Crystal record: RhCuAl4 (P4/mcc)

This crystal was derived from IrCuAl4 (P4/mcc; itself made from Al2Cu by substitution) by replacing Ir by Rh.

How was it computed?
Structure relaxed by PBEsol in a DFT program. Relaxed separately: the hybrid HSE06 and the machine-learned potential PET-MAD-S 1.6.

Computing times, on virtual CPUs of a shared AMD EPYC server
Method | k-points | One run
PBEsol | 6×6×6 | 26 s on 1 CPU
r2SCAN | 6×6×6 | 23 s on 1 CPU
HSE06 | 6×6×6 | 49 s on 6 CPUs
PET-MAD-S 1.6 | n/a | under 1 s on 1 CPU
One run is the wall time to compute the 12-atom cell from scratch, at fixed geometry with those k-points, plus any analysis of its bands, orbitals and charges, which differs between methods.

PBEsol: This metal's shear constants change too much with the k-mesh or smearing to give. HSE06 tends to make a metal's bands too wide and its moments too large, so a GGA is often nearer to measurement. The density of states is a broadened average over interpolated bands, and can be 20% or more from the value at the Fermi level itself.

Where are the atoms?
The crystal is tetragonal (P4/mcc). Its primitive cell in JSON:
{"lattice_angstrom": [[5.8548, 0.0, 0.0], [0.0, 5.8548, 0.0], [0.0, 0.0, 5.3138]], "species": ["Al", "Al", "Al", "Al", "Al", "Al", "Al", "Al", "Cu", "Cu", "Rh", "Rh"], "fractional": [[0.1764, 0.3262, 0.0], [0.6738, 0.1764, 0.0], [0.8236, 0.3262, 0.5], [0.3262, 0.1764, 0.5], [0.6738, 0.8236, 0.5], [0.1764, 0.6738, 0.5], [0.3262, 0.8236, 0.0], [0.8236, 0.6738, 0.0], [0.0, 0.0, 0.75], [0.0, 0.0, 0.25], [0.5, 0.5, 0.25], [0.5, 0.5, 0.75]]}

What is known of its stability?
At 0 K, PBEsol finds an imaginary vibration in a supercell of 96 atoms, which may only come from too few k-points.

What does the calculation predict?
Property | Method and value
Formation energy (eV/atom) | PBEsol gives −0.391, HSE06 gives −0.469, PET-MAD-S 1.6 gives −0.397
Volume per atom (Å³) | PBEsol gives 15.18, HSE06 gives 15.45, PET-MAD-S 1.6 gives 15.36
Bulk modulus (GPa) | PBEsol gives 108
Density of states within 0.4 eV of E_F (states/eV per atom) | PBEsol gives 0.40, HSE06 gives 0.32

It has no band gap in PBEsol. It has none in HSE06 either.